Relaxed structures: Fe2IrAl3

In Fe2IrAl3, every Ir atom was replaced by Ni, Ru or Pt. Each began in the structure of Fe2IrAl3, and the atoms and the lattice relaxed within its symmetry.

Fe2NiAl3 (P4/mmm), held on the lattice of Fe2IrAl3, spin-polarized, relaxed in r2SCAN (VASP):
{"group": "P4/mmm", "cell": {"a": 2.916, "c": 8.594}, "sites": [["Al", "1d", 0.5, 0.5, 0.5], ["Al", "2h", 0.5, 0.5, 0.1662], ["Fe", "2g", 0, 0, 0.3375], ["Ni", "1a", 0, 0, 0]]}

Fe2NiAl3 (P4/mmm), held on the lattice of Fe2IrAl3, spin-polarized, relaxed in PBEsol (VASP):
{"group": "P4/mmm", "cell": {"a": 2.902, "c": 8.644}, "sites": [["Al", "1d", 0.5, 0.5, 0.5], ["Al", "2h", 0.5, 0.5, 0.1724], ["Fe", "2g", 0, 0, 0.3328], ["Ni", "1a", 0, 0, 0]]}
